Tetragonal HfAgSiAs from first principles

HfAgSiAs was derived from HfCuSiAs (P4/nmm) by replacing Cu by Ag.

Method
GPAW relaxed the cell in PBEsol, with GPAW's PBE PAW data sets, plane waves to 600 eV, Gaussian smearing of 0.1 eV. A copy was also relaxed with the machine-learned potential MACE-MPA-0, r2SCAN (VASP) and LDA (VASP).

Computing times, on virtual CPUs of a shared Intel Xeon server
Method | k-points | One run
PBEsol (GPAW) | 10×10×4 | 3 min on 2 CPUs
LDA (VASP) | 10×10×4 | not given
r2SCAN (VASP) | 10×10×4 | not given
HSE06 (VASP) | 8×8×4 | not given
MACE-MPA-0 | n/a | under 1 s on 1 CPU
One run is the wall time to compute the 8-atom cell from scratch, at fixed geometry with those k-points, plus any analysis of its bands, orbitals and charges, which differs between methods. HSE06 (VASP) takes its exact exchange from every second k-point along each axis.

A machine-learned potential finds that this structure, once disturbed, distorts and gains at least 29 meV per atom. The density of states is a broadened average over interpolated bands, and can be 20% or more from the value at the Fermi level itself.

Structure
The crystal is tetragonal, P4/nmm (No. 129, origin choice 1), with a = 3.712 Å, c = 9.987 Å. Its sites are Si 2b (0, 0, 1/2); Ag 2a (0, 0, 0); As 2c (0, 1/2, 0.208); Hf 2c (1/2, 0, 0.291).

Properties
Property | PBEsol | MACE-MPA-0 | r2SCAN | LDA
Formation energy (eV/atom) | −0.488 | −0.427 | −0.470 | −0.504
Volume per atom (Å³) | 17.20 | 17.61 | 17.69 | 16.76
Density of states at E_F (states/eV per atom) | 0.21 | n/a | 0.19 | 0.21

It has no band gap in PBEsol. It has none in HSE06 either.

Stability
At 0 K, MACE-MPA-0 finds it unstable, with imaginary vibration at the zone centre (down to 43i cm⁻¹).